Relaxed structures: InAl2BP4

A uniaxial stress strained InAl2BP4 along [0001]. Positive strain is tensile. Indices refer to the conventional cell of the ordered crystal (P3m1). The atoms and the rest of the lattice relaxed, so that the only stress is the imposed one.

InAl2BP4 (P3m1), relaxed in PBEsol+D3(BJ) (GPAW):
{"group": "P3m1", "cell": {"a": 3.722, "c": 12.605}, "sites": [["Al", "1c", "2/3", "1/3", 0.2713], ["Al", "1c", "2/3", "1/3", 0.733], ["B", "1b", "1/3", "2/3", 0.5069], ["In", "1b", "1/3", "2/3", 0.0064], ["P", "1b", "1/3", "2/3", 0.2033], ["P", "1b", "1/3", "2/3", 0.6635], ["P", "1c", "2/3", "1/3", 0.4588], ["P", "1c", "2/3", "1/3", 0.9168]]}

InAl2BP4 (P3m1), relaxed in optB88-vdW (CP2K):
{"group": "P3m1", "cell": {"a": 3.805, "c": 12.771}, "sites": [["Al", "1c", "2/3", "1/3", 0.2706], ["Al", "1c", "2/3", "1/3", 0.7316], ["B", "1b", "1/3", "2/3", 0.5088], ["In", "1b", "1/3", "2/3", 0.0051], ["P", "1b", "1/3", "2/3", 0.2055], ["P", "1b", "1/3", "2/3", 0.6649], ["P", "1c", "2/3", "1/3", 0.4579], ["P", "1c", "2/3", "1/3", 0.9155]]}

InAl2BP4 (P3m1), -0.75% uniaxial strain along [0001], relaxed in r2SCAN (VASP):
{"group": "P3m1", "cell": {"a": 3.78, "c": 12.585}, "sites": [["Al", "1c", "2/3", "1/3", 0.2696], ["Al", "1c", "2/3", "1/3", 0.7325], ["B", "1b", "1/3", "2/3", 0.5081], ["In", "1b", "1/3", "2/3", 0.0049], ["P", "1b", "1/3", "2/3", 0.2044], ["P", "1b", "1/3", "2/3", 0.6655], ["P", "1c", "2/3", "1/3", 0.4578], ["P", "1c", "2/3", "1/3", 0.9172]]}

InAl2BP4 (P3m1), -0.75% uniaxial strain along [0001], relaxed in PBEsol (VASP):
{"group": "P3m1", "cell": {"a": 3.763, "c": 12.58}, "sites": [["Al", "1c", "2/3", "1/3", 0.2703], ["Al", "1c", "2/3", "1/3", 0.7325], ["B", "1b", "1/3", "2/3", 0.5072], ["In", "1b", "1/3", "2/3", 0.0054], ["P", "1b", "1/3", "2/3", 0.204], ["P", "1b", "1/3", "2/3", 0.6644], ["P", "1c", "2/3", "1/3", 0.4588], ["P", "1c", "2/3", "1/3", 0.9173]]}

InAl2BP4 (P3m1), +0.75% uniaxial strain along [0001], relaxed in r2SCAN (VASP):
{"group": "P3m1", "cell": {"a": 3.767, "c": 12.775}, "sites": [["Al", "1c", "2/3", "1/3", 0.2706], ["Al", "1c", "2/3", "1/3", 0.7328], ["B", "1b", "1/3", "2/3", 0.5085], ["In", "1b", "1/3", "2/3", 0.0053], ["P", "1b", "1/3", "2/3", 0.2038], ["P", "1b", "1/3", "2/3", 0.6646], ["P", "1c", "2/3", "1/3", 0.4579], ["P", "1c", "2/3", "1/3", 0.9165]]}

InAl2BP4 (P3m1), +0.75% uniaxial strain along [0001], relaxed in PBEsol (VASP):
{"group": "P3m1", "cell": {"a": 3.749, "c": 12.77}, "sites": [["Al", "1c", "2/3", "1/3", 0.2713], ["Al", "1c", "2/3", "1/3", 0.7329], ["B", "1b", "1/3", "2/3", 0.5077], ["In", "1b", "1/3", "2/3", 0.0059], ["P", "1b", "1/3", "2/3", 0.2033], ["P", "1b", "1/3", "2/3", 0.6634], ["P", "1c", "2/3", "1/3", 0.4588], ["P", "1c", "2/3", "1/3", 0.9166]]}

InAl2BP4 (P3m1), +1.5% uniaxial strain along [0001], relaxed in r2SCAN (VASP):
{"group": "P3m1", "cell": {"a": 3.761, "c": 12.87}, "sites": [["Al", "1c", "2/3", "1/3", 0.271], ["Al", "1c", "2/3", "1/3", 0.7329], ["B", "1b", "1/3", "2/3", 0.5087], ["In", "1b", "1/3", "2/3", 0.0055], ["P", "1b", "1/3", "2/3", 0.2036], ["P", "1b", "1/3", "2/3", 0.6642], ["P", "1c", "2/3", "1/3", 0.4579], ["P", "1c", "2/3", "1/3", 0.9161]]}

InAl2BP4 (P3m1), +1.5% uniaxial strain along [0001], relaxed in PBEsol (VASP):
{"group": "P3m1", "cell": {"a": 3.743, "c": 12.865}, "sites": [["Al", "1c", "2/3", "1/3", 0.2718], ["Al", "1c", "2/3", "1/3", 0.7331], ["B", "1b", "1/3", "2/3", 0.5079], ["In", "1b", "1/3", "2/3", 0.0061], ["P", "1b", "1/3", "2/3", 0.203], ["P", "1b", "1/3", "2/3", 0.663], ["P", "1c", "2/3", "1/3", 0.4589], ["P", "1c", "2/3", "1/3", 0.9162]]}

InAl2BP4 (P3m1), +1.5% uniaxial strain along [0001], relaxed in PBEsol+D3(BJ) (GPAW):
{"group": "P3m1", "cell": {"a": 3.708, "c": 12.795}, "sites": [["Al", "1c", "2/3", "1/3", 0.2722], ["Al", "1c", "2/3", "1/3", 0.7334], ["B", "1b", "1/3", "2/3", 0.5074], ["In", "1b", "1/3", "2/3", 0.0068], ["P", "1b", "1/3", "2/3", 0.2027], ["P", "1b", "1/3", "2/3", 0.6626], ["P", "1c", "2/3", "1/3", 0.4589], ["P", "1c", "2/3", "1/3", 0.9161]]}

InAl2BP4 (P3m1), +1.5% uniaxial strain along [0001], relaxed in optB88-vdW (CP2K):
{"group": "P3m1", "cell": {"a": 3.793, "c": 12.963}, "sites": [["Al", "1c", "2/3", "1/3", 0.2714], ["Al", "1c", "2/3", "1/3", 0.7318], ["B", "1b", "1/3", "2/3", 0.5093], ["In", "1b", "1/3", "2/3", 0.0055], ["P", "1b", "1/3", "2/3", 0.2051], ["P", "1b", "1/3", "2/3", 0.6641], ["P", "1c", "2/3", "1/3", 0.458], ["P", "1c", "2/3", "1/3", 0.9147]]}

InAl2BP4 (P3m1), +1.5% uniaxial strain along [0001], other dimensions held, relaxed in r2SCAN (VASP):
{"group": "P3m1", "cell": {"a": 3.774, "c": 12.87}, "sites": [["Al", "1c", "2/3", "1/3", 0.2708], ["Al", "1c", "2/3", "1/3", 0.7329], ["B", "1b", "1/3", "2/3", 0.5089], ["In", "1b", "1/3", "2/3", 0.0052], ["P", "1b", "1/3", "2/3", 0.2037], ["P", "1b", "1/3", "2/3", 0.6644], ["P", "1c", "2/3", "1/3", 0.4579], ["P", "1c", "2/3", "1/3", 0.9163]]}

InAl2BP4 (P3m1), +1.5% uniaxial strain along [0001], other dimensions held, relaxed in PBEsol (VASP):
{"group": "P3m1", "cell": {"a": 3.756, "c": 12.865}, "sites": [["Al", "1c", "2/3", "1/3", 0.2715], ["Al", "1c", "2/3", "1/3", 0.733], ["B", "1b", "1/3", "2/3", 0.5081], ["In", "1b", "1/3", "2/3", 0.0058], ["P", "1b", "1/3", "2/3", 0.2031], ["P", "1b", "1/3", "2/3", 0.6633], ["P", "1c", "2/3", "1/3", 0.4589], ["P", "1c", "2/3", "1/3", 0.9164]]}
